Triclinic C8H5ClP4 from first principles

C8H5ClP4 was modelled from C8H5ClN4 (P-1) by replacing N by P.

How was it computed?
Structure relaxed by r2SCAN+D3(BJ) in our DFT code. Also run on that structure: the hybrid HSE06+D3(BJ) (VASP).

Computing times, on virtual CPUs of a shared AMD EPYC server
Method | k-points | One run
r2SCAN+D3(BJ) (our DFT code) | 7×3×3 | 1.7 min on 2 CPUs
r2SCAN+D3(BJ) (VASP) | 7×3×3 | not given
r2SCAN+D4 (our DFT code) | 7×3×3 | 98 s on 1 CPU
DSH+SOC (our DFT code) | 3×1×1 | 4.1 min on 2 CPUs
HSE06+D3(BJ) (VASP) | 4×2×2 | not given
One run is the wall time to compute the 36-atom cell from scratch, at fixed geometry with those k-points, plus any analysis of its bands, orbitals and charges, which differs between methods. One run of DSH+SOC (our DFT code) leaves out the run for its permittivity. Semilocal runs correct the energies, forces and stresses of HSE06+D3(BJ) (VASP) for a coarse k-mesh, and a single run's time leaves them out.

An atom moved by 0.9 Å as the cell relaxed, so its bonds may not be those that it was built with. The cell's proportions changed by 49% as it relaxed. The formation energy's elemental references include diamond-cubic C and orthorhombic P. The HSE06+D3(BJ) k-mesh is coarse, which can put its gap about 0.05 eV off.

Where are the atoms?
data_C8H5ClP4
_symmetry_space_group_name_H-M 'P-1'
_symmetry_Int_Tables_number 2
_cell_length_a 4.147
_cell_length_b 11.195
_cell_length_c 12.037
_cell_angle_alpha 116.06
_cell_angle_beta 92.4
_cell_angle_gamma 97.59
loop_
_atom_site_label
_atom_site_fract_x
_atom_site_fract_y
_atom_site_fract_z
H1 0.0913 0.349 0.8786
H2 0.222 0.0451 0.4707
H3 0.6567 0.419 0.0476
H4 0.1665 0.6415 0.5682
H5 0.3532 0.3336 0.1694
C1 0.474 0.3062 0.5876
C2 0.5276 0.2077 0.46
C3 0.6257 0.4906 0.1416
C4 0.6377 0.0049 0.194
C5 0.2307 0.3762 0.8163
C6 0.4491 0.4407 0.212
C7 0.3791 0.0724 0.4126
C8 0.7235 0.2526 0.3891
P1 0.6107 0.0638 0.7291
P2 0.828 0.1692 0.2407
P3 0.236 0.2423 0.6724
P4 0.3542 0.5246 0.3617
Cl1 0.3003 0.1115 0.9549

What is known of its stability?
At 0 K, the machine-learned potential PET-OMat-S+D3(BJ) finds no imaginary vibration in a supercell of 72 atoms. In r2SCAN+D3(BJ) it is unstable against its elements.

What does the calculation predict?
Property | r2SCAN+D3(BJ) | HSE06+D3(BJ)
Band gap (eV) | 1.48 | 2.06
Formation energy (eV/atom) | 0.173 | n/a
Volume per atom (Å³) | 13.74 | n/a
Harmonic-mean electron mass (m_e) | 1.695 | n/a

In r2SCAN+D3(BJ) the gap is nearly direct; the valence edge is mainly C p and P p; the conduction edge is mainly C p and P p. The machine-learned potential PET-OMat-S+D3(BJ) disagrees on the volume per atom, giving 12.53 Å³. The hybrid DSH+SOC in our DFT code disagrees on the band gap, giving 2.60 eV.